Relaxed structures from a DFT study of interstitial Mo in MgF2 (P42/mnm)

They can include metastable forms and reference structures, such as a clean host or a free molecule. Learned potentials proposed many of the starting structures, and made any amorphous part.

A periodic cell (52 F, 26 Mg and 1 Mo atoms, charge -2, net moment 2 μB), relaxed in DD-RSH-CAM:
79
Lattice="9.2388 0 -3.0447 0 4.6194 -9.1341 4.6194 9.2388 0" pbc="T T T"
F 10.493 13.067 -10.969
F 8.355 5.49 -10.726
Mg 7.013 6.922 -10.688
F 8.267 10.075 -10.715
Mg 11.842 11.59 -10.661
F 10.143 8.446 -10.642
F 8.671 12.257 -9.566
Mg 9.541 4.657 -9.351
F 1.398 6.366 -9.155
F 3.253 7.861 -9.164
Mg 4.652 9.142 -9.172
F 6.023 10.428 -9.154
Mg 5.43 4.25 -9.149
F 6.139 6.025 -9.144
F 7.852 7.853 -9.147
Mg 9.19 9.355 -9.131
F 10.729 10.602 -9.131
Mo 2.675 4.574 -8.98
F 10.568 6.274 -9.045
F 7.198 3.493 -8.933
F 8.385 5.553 -7.653
F 3.683 9.943 -7.67
Mg 6.987 6.927 -7.598
Mg 11.51 7.026 -7.583
F 5.545 8.27 -7.598
F 10.087 8.411 -7.592
F 8.323 10.174 -7.594
F 12.98 10.232 -7.646
Mg 6.507 11.668 -7.596
Mg 2.303 7.102 -7.527
Mg 11.482 11.496 -7.522
F 5.458 3.657 -7.321
F 3.775 5.922 -7.227
F 4.47 12.161 -7.097
Mg 9.222 4.641 -6.159
F 7.856 3.197 -6.071
F 6.111 6.004 -6.06
F 10.625 6.042 -6.114
F 7.827 7.849 -6.077
F 12.304 7.947 -6.124
Mg 4.645 9.225 -6.112
Mg 9.18 9.284 -6.097
Mg 4.527 4.68 -6.002
F 3.14 8.022 -5.976
F 6.081 10.543 -6.02
F 10.67 10.605 -6.016
F 3.28 3.212 -5.841
F 0.901 3.723 -4.594
F 10.164 3.806 -4.63
F 8.364 5.542 -4.601
Mg 11.516 6.911 -4.609
F 5.493 8.325 -4.606
F 10.105 8.327 -4.611
F 12.999 10.148 -4.577
Mg 2.313 2.296 -4.54
Mg 6.965 2.33 -4.548
F 5.564 3.752 -4.526
F 3.721 5.624 -4.466
Mg 6.93 6.928 -4.545
F 8.33 10.131 -4.544
F 12.5 7.751 -3.219
F 6.05 1.458 -3.083
F 7.894 3.223 -3.069
F 3.212 3.269 -3.061
Mg 9.261 4.673 -3.062
F 6.1 5.948 -3.066
F 10.682 6.032 -3.051
F 7.849 7.828 -3.086
Mg 9.251 9.237 -3.071
Mg 4.566 9.276 -3.112
F 1.378 1.451 -3.043
Mg 4.658 4.634 -3.041
F 5.269 8.059 -1.908
F 3.711 1 -1.678
Mg 2.334 2.429 -1.566
F 5.541 3.647 -1.561
F 3.71 5.477 -1.553
Mg 6.896 6.96 -1.45
Mg 4.703 9.023 -0.103

A periodic cell (52 F, 26 Mg and 1 Mo atoms, net moment 2 μB), relaxed in DD-RSH-CAM:
79
Lattice="9.2388 0 -3.0447 0 4.6194 -9.1341 4.6194 9.2388 0" pbc="T T T"
Mg 6.928 6.988 -10.658
F 8.274 9.978 -10.73
Mg 11.574 11.499 -10.658
F 10.292 12.978 -10.733
F 8.208 5.508 -10.581
F 10.23 8.507 -10.585
F 8.132 12.119 -9.48
Mg 4.93 4.539 -9.154
F 3.214 7.851 -9.158
Mo 2.328 4.622 -9.133
Mg 9.238 4.678 -9.097
F 6.062 6.07 -9.127
F 10.627 6.1 -9.089
F 7.843 7.853 -9.124
Mg 4.631 9.243 -9.135
Mg 9.229 9.287 -9.126
F 6.05 10.635 -9.113
F 10.644 10.703 -9.111
F 12.47 12.46 -9.131
F 1.131 6.365 -8.789
F 5.582 3.736 -7.558
F 0.893 3.826 -7.585
F 8.335 5.54 -7.597
Mg 6.945 6.962 -7.593
Mg 11.532 6.952 -7.584
F 5.533 8.354 -7.607
F 10.12 8.358 -7.611
F 3.737 10.139 -7.614
F 8.351 10.153 -7.592
F 13.01 10.182 -7.607
Mg 6.991 11.526 -7.603
Mg 11.597 11.542 -7.595
Mg 2.367 7.129 -7.482
F 3.849 5.883 -7.292
F 3.235 3.221 -6.066
F 7.846 3.219 -6.081
Mg 9.24 4.625 -6.092
Mg 4.625 4.676 -6.051
F 6.123 6.001 -6.076
F 10.64 6.016 -6.086
F 7.862 7.851 -6.096
F 12.381 7.866 -6.106
Mg 9.263 9.242 -6.09
Mg 4.66 9.27 -6.08
F 10.656 10.648 -6.101
F 6.042 10.678 -6.107
F 3.182 7.996 -5.963
Mg 2.322 2.314 -4.569
Mg 6.905 2.325 -4.587
F 0.912 3.734 -4.568
F 5.492 3.684 -4.574
F 10.151 3.714 -4.591
F 8.383 5.509 -4.571
Mg 6.971 6.914 -4.597
Mg 11.557 6.906 -4.588
F 5.563 8.332 -4.62
F 10.167 8.328 -4.585
F 8.352 10.133 -4.57
F 12.919 10.132 -4.624
F 3.702 5.535 -4.518
F 6.083 5.87 -3.175
F 1.409 1.407 -3.073
F 6.032 1.407 -3.05
F 7.859 3.164 -3.07
Mg 4.604 4.597 -3.057
Mg 9.274 4.579 -3.056
F 10.66 6.014 -3.057
F 7.877 7.766 -3.092
F 12.44 7.797 -3.054
Mg 4.639 9.191 -3.085
Mg 9.264 9.189 -3.085
Mg 8.949 0.092 -3.026
F 3.222 3.19 -3.031
F 5.42 7.983 -1.846
Mg 6.899 6.736 -1.655
F 3.749 0.802 -1.553
Mg 2.273 2.341 -1.535
F 5.526 3.728 -1.523
F 3.731 5.513 -1.53

A periodic cell (52 F, 26 Mg and 1 Mo atoms, charge -2), relaxed in DD-RSH-CAM:
79
Lattice="9.2388 0 -3.0447 0 4.6194 -9.1341 4.6194 9.2388 0" pbc="T T T"
F 10.44 13.07 -10.929
Mg 6.943 6.973 -10.667
F 8.338 10.038 -10.704
F 8.227 5.537 -10.647
F 10.18 8.334 -10.642
Mg 11.814 11.61 -10.627
F 8.58 12.295 -9.532
Mg 9.509 4.694 -9.314
F 3.217 7.802 -9.163
Mg 4.616 9.142 -9.153
F 6.009 10.46 -9.182
F 10.754 10.583 -9.158
Mg 5.319 4.298 -9.087
Mo 2.422 4.619 -9.106
F 6.081 6.056 -9.135
F 7.859 7.842 -9.138
Mg 9.27 9.27 -9.131
F 7.12 3.531 -8.917
F 10.596 6.243 -8.947
F 3.685 9.955 -7.66
F 8.362 5.558 -7.638
Mg 2.265 6.831 -7.59
Mg 6.975 6.931 -7.597
Mg 11.6 7.032 -7.56
F 5.551 8.274 -7.611
F 10.216 8.413 -7.565
F 8.4 10.093 -7.629
F 12.959 10.159 -7.645
Mg 6.372 11.778 -7.603
F 3.915 5.614 -7.549
Mg 11.486 11.48 -7.531
F 5.444 3.577 -7.3
F 4.417 12.163 -6.978
Mg 9.235 4.667 -6.161
F 7.868 3.196 -6.08
F 6.081 6.02 -6.052
F 10.652 6.084 -6.104
F 3.257 7.831 -6.068
F 7.851 7.824 -6.073
Mg 4.645 9.196 -6.118
Mg 9.203 9.273 -6.105
Mg 4.541 4.638 -6.024
F 6.076 10.543 -6.045
F 10.664 10.612 -6.013
F 3.267 3.232 -5.843
F 10.214 3.883 -4.671
Mg 2.316 2.3 -4.569
Mg 6.936 2.356 -4.563
F 0.907 3.748 -4.591
F 8.351 5.519 -4.58
Mg 11.525 6.909 -4.572
F 5.529 8.331 -4.577
F 10.148 8.336 -4.617
F 8.328 10.114 -4.555
F 12.896 10.127 -4.62
F 5.58 3.787 -4.511
F 3.754 5.612 -4.504
Mg 6.95 6.92 -4.533
F 12.503 7.796 -3.193
F 1.359 1.512 -3.098
F 6.033 1.476 -3.082
F 7.879 3.219 -3.065
F 3.236 3.274 -3.079
Mg 9.318 4.613 -3.059
F 7.917 7.782 -3.081
Mg 9.264 9.235 -3.081
Mg 4.64 9.297 -3.082
Mg 9.1 0.049 -3.036
Mg 4.65 4.66 -3.035
F 6.059 6.038 -2.999
F 10.695 6.028 -3.025
F 3.261 7.862 -3.012
F 5.704 8.469 -1.754
F 3.686 0.966 -1.708
Mg 2.326 2.429 -1.604
F 5.514 3.677 -1.554
F 3.698 5.483 -1.535
Mg 7.029 6.91 -1.421
F 1.116 1.796 -0.279

A periodic cell (52 F, 26 Mg and 1 Mo atoms, charge -1, net moment 1 μB), relaxed in DD-RSH-CAM:
79
Lattice="9.2388 0 -3.0447 0 4.6194 -9.1341 4.6194 9.2388 0" pbc="T T T"
Mg 9.131 4.646 -12.113
F 10.436 13.03 -10.919
Mg 6.942 6.98 -10.664
F 8.34 10.022 -10.718
Mg 11.83 11.585 -10.657
F 8.258 5.542 -10.619
F 10.181 8.37 -10.614
F 8.537 12.247 -9.52
Mo 2.494 4.649 -9.162
Mg 9.258 4.66 -9.153
F 3.248 7.817 -9.153
Mg 4.644 9.187 -9.154
F 6.041 10.559 -9.186
Mg 5.352 4.244 -9.119
F 6.079 6.027 -9.129
F 7.845 7.851 -9.132
Mg 9.252 9.303 -9.121
F 10.749 10.642 -9.149
F 10.594 6.128 -9.021
F 7.226 3.568 -8.891
F 3.796 5.583 -7.574
F 8.346 5.574 -7.6
Mg 2.253 6.919 -7.581
Mg 6.951 6.952 -7.599
Mg 11.559 6.989 -7.586
F 5.549 8.3 -7.614
F 10.182 8.396 -7.599
F 3.701 9.971 -7.641
F 8.365 10.139 -7.615
F 12.967 10.151 -7.625
Mg 11.516 11.479 -7.516
Mg 6.456 11.753 -7.543
F 5.443 3.578 -7.334
F 4.47 12.206 -7.045
F 7.859 3.197 -6.061
Mg 9.225 4.661 -6.118
F 6.04 6.024 -6.077
F 10.641 6.068 -6.111
F 3.231 7.82 -6.071
F 7.836 7.834 -6.081
Mg 4.638 9.183 -6.093
Mg 9.203 9.272 -6.112
F 3.137 3.253 -5.961
Mg 4.531 4.628 -6.039
F 6.058 10.536 -6.027
F 10.678 10.602 -6.017
F 10.215 3.875 -4.651
Mg 2.301 2.299 -4.566
Mg 6.949 2.336 -4.551
F 0.846 3.722 -4.57
F 8.345 5.521 -4.571
Mg 6.948 6.92 -4.561
Mg 11.532 6.914 -4.589
F 5.532 8.319 -4.558
F 10.147 8.334 -4.626
F 8.342 10.146 -4.575
F 12.952 10.115 -4.581
F 5.544 3.752 -4.537
F 3.734 5.59 -4.532
F 12.516 7.8 -3.2
F 1.375 1.494 -3.064
F 6.06 1.457 -3.07
F 7.886 3.214 -3.06
F 3.218 3.298 -3.113
Mg 9.324 4.612 -3.058
Mg 4.646 4.66 -3.051
F 7.925 7.784 -3.097
Mg 9.283 9.246 -3.102
Mg 4.656 9.269 -3.053
F 6.063 6.029 -3.03
F 10.712 6.024 -3.033
F 3.257 7.846 -3.036
F 3.714 1.014 -1.75
F 5.763 8.435 -1.677
Mg 2.343 2.473 -1.608
F 5.528 3.703 -1.553
F 3.713 5.49 -1.538
Mg 7.069 6.858 -1.514
F 1.196 1.823 -0.186

A periodic cell (52 F, 26 Mg and 1 Mo atoms, charge -1, net moment 3 μB), relaxed in DD-RSH-CAM:
79
Lattice="9.2388 0 -3.0447 0 4.6194 -9.1341 4.6194 9.2388 0" pbc="T T T"
Mg 9.203 4.731 -12.135
F 10.585 13.078 -11.001
Mg 6.936 6.971 -10.673
F 8.281 9.961 -10.748
Mg 11.907 11.605 -10.713
F 8.278 5.536 -10.618
F 10.178 8.455 -10.579
F 8.649 12.227 -9.844
Mg 5.428 4.161 -9.212
Mg 4.633 9.17 -9.158
F 6.034 10.52 -9.206
Mg 9.237 4.65 -9.133
F 6.069 5.99 -9.136
F 3.228 7.823 -9.13
F 7.823 7.845 -9.127
Mg 9.22 9.339 -9.122
F 10.729 10.681 -9.135
F 10.547 6.141 -9.036
F 7.303 3.536 -8.91
Mo 2.628 4.59 -8.916
F 8.328 5.562 -7.598
Mg 6.93 6.934 -7.609
Mg 2.187 7.015 -7.581
Mg 11.541 6.991 -7.593
F 5.528 8.283 -7.605
F 10.153 8.42 -7.602
F 3.725 9.984 -7.626
F 12.975 10.145 -7.606
F 8.308 10.163 -7.609
Mg 11.53 11.468 -7.512
Mg 6.541 11.592 -7.534
F 5.441 3.604 -7.387
F 3.642 5.634 -7.381
F 4.568 12.241 -7.103
F 7.851 3.2 -6.064
Mg 9.224 4.674 -6.118
F 6.026 6.009 -6.086
F 10.622 6.1 -6.12
F 7.819 7.828 -6.098
Mg 4.625 9.168 -6.07
Mg 9.188 9.268 -6.103
Mg 4.538 4.604 -6.014
F 3.186 7.869 -6.049
F 6.054 10.5 -5.987
F 10.651 10.618 -6.026
F 3.168 3.216 -5.915
F 10.249 3.932 -4.684
Mg 6.941 2.33 -4.554
F 0.842 3.723 -4.566
F 8.331 5.511 -4.574
Mg 6.936 6.901 -4.581
Mg 11.547 6.93 -4.595
F 10.155 8.343 -4.632
F 8.329 10.133 -4.567
F 12.948 10.101 -4.602
Mg 2.295 2.292 -4.531
F 5.543 3.754 -4.532
F 3.715 5.579 -4.518
F 5.521 8.299 -4.543
F 7.899 7.784 -3.16
F 12.623 7.806 -3.248
F 6.037 1.468 -3.077
F 7.865 3.208 -3.073
F 3.209 3.276 -3.083
Mg 9.328 4.591 -3.072
Mg 9.268 9.235 -3.093
F 1.356 1.483 -3.047
Mg 4.626 4.644 -3.041
F 6.028 6.04 -3.036
F 10.737 6.044 -3.03
F 3.276 7.84 -3.041
Mg 4.682 9.243 -3.028
F 3.675 0.991 -1.738
Mg 2.31 2.446 -1.571
F 5.511 3.683 -1.548
F 3.705 5.482 -1.534
Mg 7.068 6.831 -1.548
F 5.871 8.478 -1.549
F 1.036 1.996 -0.178

A periodic cell (52 F and 26 Mg atoms), relaxed in DD-RSH-CAM:
78
Lattice="9.2388 0 -3.0447 0 4.6194 -9.1341 4.6194 9.2388 0" pbc="T T T"
Mg 13.823 13.852 -12.163
F 8.303 5.518 -10.637
Mg 6.896 6.918 -10.641
F 10.108 8.327 -10.64
F 8.304 10.13 -10.638
Mg 11.522 11.535 -10.647
F 10.111 12.943 -10.636
Mg 4.579 4.611 -9.12
Mg 9.212 4.608 -9.117
F 1.375 6.019 -9.121
F 5.993 6.012 -9.116
F 10.613 6.019 -9.116
F 3.181 7.819 -9.12
F 7.803 7.819 -9.121
Mg 4.588 9.227 -9.122
Mg 9.21 9.228 -9.116
F 5.998 10.64 -9.116
F 10.614 10.641 -9.123
F 7.796 12.439 -9.118
F 12.445 12.431 -9.138
F 0.873 3.706 -7.603
F 5.473 3.699 -7.586
F 3.68 5.514 -7.598
F 8.298 5.508 -7.598
Mg 2.277 6.92 -7.597
Mg 6.898 6.923 -7.596
Mg 11.52 6.92 -7.596
F 5.49 8.323 -7.596
F 10.112 8.325 -7.596
F 3.691 10.127 -7.604
F 8.309 10.133 -7.597
F 12.925 10.133 -7.596
Mg 6.905 11.535 -7.588
Mg 11.524 11.544 -7.605
F 3.185 3.209 -6.068
F 7.797 3.209 -6.077
Mg 4.584 4.616 -6.072
Mg 9.21 4.611 -6.076
F 5.996 6.02 -6.074
F 10.613 6.02 -6.073
F 3.18 7.821 -6.073
F 7.801 7.822 -6.073
Mg 4.585 9.23 -6.073
Mg 9.211 9.23 -6.075
F 5.998 10.628 -6.075
F 10.617 10.637 -6.075
Mg 2.28 2.301 -4.555
Mg 6.896 2.298 -4.554
F 5.491 3.708 -4.554
F 10.107 3.706 -4.551
F 8.305 5.509 -4.551
Mg 6.9 6.92 -4.552
F 10.111 8.326 -4.552
F 8.307 10.13 -4.551
F 12.924 10.136 -4.556
F 0.875 3.705 -4.548
F 3.686 5.517 -4.549
Mg 11.518 6.919 -4.547
F 5.496 8.329 -4.549
F 1.376 1.395 -3.03
F 5.995 1.396 -3.028
F 3.184 3.2 -3.03
F 7.798 3.204 -3.032
Mg 4.588 4.608 -3.031
Mg 9.206 4.608 -3.027
F 5.996 6.014 -3.031
F 10.611 6.016 -3.03
F 3.18 7.822 -3.028
F 7.804 7.821 -3.03
F 12.427 7.822 -3.031
Mg 4.587 9.229 -3.029
Mg 9.21 9.227 -3.027
F 3.68 0.893 -1.509
Mg 2.277 2.302 -1.508
F 5.492 3.707 -1.509
F 3.685 5.512 -1.51
Mg 6.899 6.919 -1.51
F 5.492 8.327 -1.505

A periodic cell (52 F, 26 Mg and 1 Mo atoms, charge +6), relaxed in HSE06:
79
Lattice="9.2388 0 -3.0447 0 4.6194 -9.1341 4.6194 9.2388 0" pbc="T T T"
F 10.236 8.447 -10.757
F 10.454 13.113 -10.817
Mg 11.562 11.286 -10.685
Mg 6.975 7.221 -10.643
F 8.373 10.018 -10.574
F 8.023 5.387 -10.501
F 10.673 6.119 -9.322
Mo 2.316 4.5 -9.15
F 1.348 6.067 -9.178
F 5.891 6.411 -9.164
F 3.326 7.683 -9.177
F 12.484 12.441 -9.195
Mg 6.521 4.64 -9.114
Mg 9.381 4.697 -9.095
F 8.009 7.796 -9.112
Mg 4.628 9.246 -9.136
Mg 9.405 9.151 -9.109
F 10.611 10.689 -9.135
F 5.994 10.834 -9.105
F 8.054 12.357 -9.121
F 3.361 5.342 -7.877
F 1.209 3.888 -7.844
F 8.053 5.418 -7.807
F 5.62 3.769 -7.686
Mg 6.979 7.141 -7.575
F 10.384 8.33 -7.614
F 5.821 8.733 -7.577
F 3.591 9.843 -7.585
F 8.501 9.951 -7.583
F 12.848 10.071 -7.599
Mg 11.506 11.421 -7.558
Mg 2.442 7.338 -7.475
Mg 6.923 10.841 -7.398
F 3.199 3.058 -6.302
F 7.865 3.21 -6.183
F 5.879 6.143 -6.24
Mg 4.694 4.495 -6.114
Mg 9.096 4.722 -6.124
F 10.518 6.103 -6.138
F 3.488 7.687 -5.984
F 7.997 7.76 -6.033
Mg 9.438 9.136 -6.045
Mg 4.633 9.236 -5.984
F 10.635 10.669 -5.994
F 5.77 10.807 -5.945
F 3.559 5.305 -4.715
Mg 2.318 2.314 -4.564
Mg 6.991 2.462 -4.622
F 5.595 3.764 -4.587
F 10.079 3.897 -4.616
F 8.137 5.516 -4.551
Mg 11.558 6.738 -4.615
Mg 6.827 6.974 -4.639
F 8.274 10 -4.577
F 0.978 3.843 -4.539
Mg 2.418 6.867 -4.524
F 5.645 8.512 -4.479
F 12.877 10.103 -4.512
F 10.44 8.451 -4.365
F 5.698 6.148 -3.264
Mg 4.544 4.609 -3.176
F 3.43 3.04 -3.111
F 7.932 3.192 -3.061
Mg 9.193 4.693 -3.088
F 10.535 6.084 -3.082
Mg 9.061 9.072 -3.077
Mg 4.538 9.338 -3.053
Mg 11.951 9.265 -3.079
F 6.022 1.471 -2.981
F 12.62 7.519 -3.027
F 1.407 1.475 -2.881
F 3.368 7.719 -2.939
F 7.757 7.651 -2.834
Mg 6.76 6.204 -1.751
Mg 2.277 2.767 -1.669
F 5.801 4.166 -1.573
F 3.56 5.24 -1.556
F 3.382 0.67 -1.305
F 5.837 8.454 -1.288

A periodic cell (52 F, 26 Mg and 1 Mo atoms, charge -1, net moment 5 μB), relaxed in HSE06:
79
Lattice="9.2388 0 -3.0447 0 4.6194 -9.1341 4.6194 9.2388 0" pbc="T T T"
F 10.407 13.052 -10.916
F 8.319 5.518 -10.718
Mg 7.029 6.967 -10.743
F 10.235 8.428 -10.667
F 8.367 10.128 -10.741
Mg 11.58 11.537 -10.742
F 13.118 11.891 -9.562
F 8.376 12.443 -9.519
Mg 4.696 8.973 -9.286
F 5.975 10.446 -9.325
Mg 5.129 4.574 -9.201
Mg 9.153 4.594 -9.162
F 1.33 6.205 -9.23
F 6.018 6.299 -9.185
F 3.246 7.76 -9.184
F 7.925 7.896 -9.215
F 10.725 10.73 -9.197
F 10.611 6.113 -9.131
Mg 9.264 9.35 -9.149
F 7.045 4.102 -8.721
F 3.794 9.964 -7.816
Mo 2.472 3.835 -7.742
Mg 5.282 11.315 -7.716
F 3.888 5.692 -7.578
F 8.521 5.723 -7.576
Mg 2.281 6.952 -7.644
Mg 7.075 7.029 -7.643
Mg 11.538 6.966 -7.627
F 5.583 8.314 -7.607
F 10.207 8.393 -7.64
F 12.924 10.126 -7.626
F 8.412 10.165 -7.647
Mg 11.541 11.664 -7.64
F 5.244 3.558 -7.415
F 7.88 3.273 -6.121
Mg 9.296 4.66 -6.114
F 10.718 6.02 -6.11
F 6.181 6.057 -6.133
F 3.2 7.845 -6.121
F 7.892 7.912 -6.075
Mg 9.268 9.337 -6.141
F 5.989 10.479 -6.053
F 10.724 10.669 -6.1
Mg 4.772 4.745 -5.995
Mg 4.615 9.108 -6.046
F 3.41 3.402 -5.7
Mg 2.299 2.308 -4.631
Mg 7.003 2.335 -4.608
F 0.861 3.687 -4.564
F 10.225 3.748 -4.628
F 8.406 5.554 -4.587
F 3.827 5.694 -4.553
Mg 11.602 6.929 -4.615
Mg 7.018 6.957 -4.563
F 5.528 8.264 -4.56
F 10.212 8.36 -4.629
F 12.983 10.139 -4.599
F 8.354 10.178 -4.594
F 5.711 3.832 -4.532
F 1.43 1.396 -3.096
F 6.072 1.46 -3.127
F 3.254 3.233 -3.069
F 7.966 3.206 -3.106
Mg 9.314 4.619 -3.089
Mg 4.654 4.662 -3.091
F 6.095 6.047 -3.056
F 10.687 6.028 -3.1
F 12.619 7.718 -3.117
F 3.24 7.857 -3.068
F 7.918 7.868 -3.095
Mg 4.629 9.254 -3.079
Mg 9.282 9.292 -3.113
F 5.596 3.666 -1.693
F 5.601 8.348 -1.662
Mg 2.375 2.283 -1.599
F 3.714 5.449 -1.561
F 3.846 0.944 -1.546
Mg 7.018 6.964 -1.508
Mg 0.11 0.013 -0.046

A periodic cell (52 F, 26 Mg and 1 Mo atoms, charge -1, net moment 5 μB), relaxed in DD-RSH-CAM:
79
Lattice="9.2388 0 -3.0447 0 4.6194 -9.1341 4.6194 9.2388 0" pbc="T T T"
F 10.393 13.042 -10.958
F 8.318 5.523 -10.71
Mg 7.021 6.963 -10.734
F 10.214 8.42 -10.679
F 8.383 10.123 -10.733
Mg 11.591 11.569 -10.741
F 13.157 11.933 -9.655
F 8.376 12.469 -9.568
Mg 4.68 8.989 -9.276
F 5.948 10.454 -9.339
Mg 5.171 4.514 -9.249
Mg 9.187 4.594 -9.179
F 1.364 6.205 -9.223
F 6.053 6.227 -9.18
F 3.244 7.769 -9.178
F 7.914 7.876 -9.204
Mg 9.281 9.316 -9.157
F 10.746 10.72 -9.212
F 10.617 6.143 -9.114
F 6.991 3.972 -8.769
F 3.845 9.972 -7.806
Mo 2.514 3.849 -7.749
F 8.48 10.116 -7.653
Mg 5.313 11.304 -7.716
F 8.465 5.648 -7.605
Mg 2.282 6.984 -7.622
Mg 7.061 7.006 -7.641
Mg 11.553 6.97 -7.616
F 5.582 8.296 -7.612
F 10.22 8.377 -7.633
F 12.936 10.135 -7.622
Mg 11.495 11.639 -7.623
F 5.204 3.641 -7.415
F 3.813 5.74 -7.449
F 7.852 3.268 -6.127
Mg 9.287 4.651 -6.121
F 10.701 6.032 -6.112
F 6.171 6.068 -6.111
F 3.186 7.885 -6.096
F 7.894 7.882 -6.09
Mg 9.279 9.306 -6.143
F 10.711 10.686 -6.087
Mg 4.752 4.769 -5.959
Mg 4.624 9.107 -6.044
F 5.961 10.494 -6.044
F 3.413 3.424 -5.651
Mg 2.311 2.317 -4.618
Mg 7.003 2.349 -4.602
F 0.858 3.696 -4.564
F 10.202 3.751 -4.626
F 8.409 5.546 -4.593
Mg 11.595 6.921 -4.617
Mg 7.018 6.955 -4.567
F 5.53 8.279 -4.563
F 10.201 8.363 -4.634
F 8.358 10.163 -4.611
F 13.002 10.157 -4.605
F 5.702 3.841 -4.517
F 3.833 5.698 -4.51
F 1.441 1.411 -3.093
F 6.089 1.464 -3.13
F 7.948 3.214 -3.093
Mg 9.307 4.629 -3.093
Mg 4.665 4.653 -3.075
F 6.113 6.049 -3.053
F 10.704 6.024 -3.09
F 12.586 7.734 -3.143
F 3.235 7.86 -3.056
F 7.914 7.862 -3.117
Mg 4.634 9.261 -3.083
Mg 9.276 9.297 -3.129
F 3.25 3.231 -3.049
F 5.581 3.655 -1.66
F 5.599 8.362 -1.677
F 3.86 0.959 -1.583
Mg 2.378 2.291 -1.59
F 3.719 5.442 -1.566
Mg 7.027 6.966 -1.523
Mg 0.113 0.028 -0.061
